Relaxed structures: YTaO4

The amount of F in YTaO4 was varied, by putting it in place of one O atom (next to 2 Ta) in cells of 24 and 12 atoms. In each cell the atoms and the lattice relaxed.

F substituting for O (next to 2 Ta) in YTaO4 (P21), 6.25% F, spin-polarized, relaxed in PBEsol (VASP):
24
Lattice="4.3602 -0.061 5.3389 -5.2299 5.2595 -0.0868 -5.1263 -5.1558 -0.0535" pbc="T T T"
Y -6.579 -2.426 0.103
Y -6.682 2.749 0.068
O -4.529 -3.088 0.458
O -4.673 2.032 0.47
O -2.999 3.891 1.347
O -2.845 -1.275 1.412
O -7.707 1.217 1.413
O -2.56 1.21 1.489
F -0.544 -1.694 2.281
O -5.751 -1.611 2.278
Ta -4.045 2.299 2.322
Ta -4.099 -2.81 2.362
Ta -7.067 -0.184 2.773
Ta -1.943 -0.173 2.904
O -0.264 0.886 2.883
O -5.413 1.017 2.897
O -3.483 -1.417 3.746
O -3.549 3.715 3.68
O -3.019 -3.899 3.837
O -3.033 1.244 3.842
O -1.325 -0.63 4.695
O -1.506 4.657 4.749
Y -4.596 0.108 5.061
Y 0.672 0.055 5.086

F substituting for O (next to 2 Ta) in YTaO4 (P21), 12.5% F, spin-polarized, relaxed in PBEsol (VASP):
12
Lattice="5.2353 -0.1412 0.0219 -0.1415 5.213 -0.0287 -0.8766 -0.007 5.314" pbc="T T T"
Y 3.688 2.621 0.188
O 0.439 1.944 0.574
O 2.178 3.838 1.413
O 2.612 1.141 1.552
F 4.573 3.446 2.237
Ta 1.108 2.231 2.41
Ta 3.086 4.924 2.934
O -0.291 0.955 2.986
O 1.457 3.665 3.795
O 2.154 1.166 3.918
O 3.715 4.409 4.71
Y 0.584 0.051 5.125
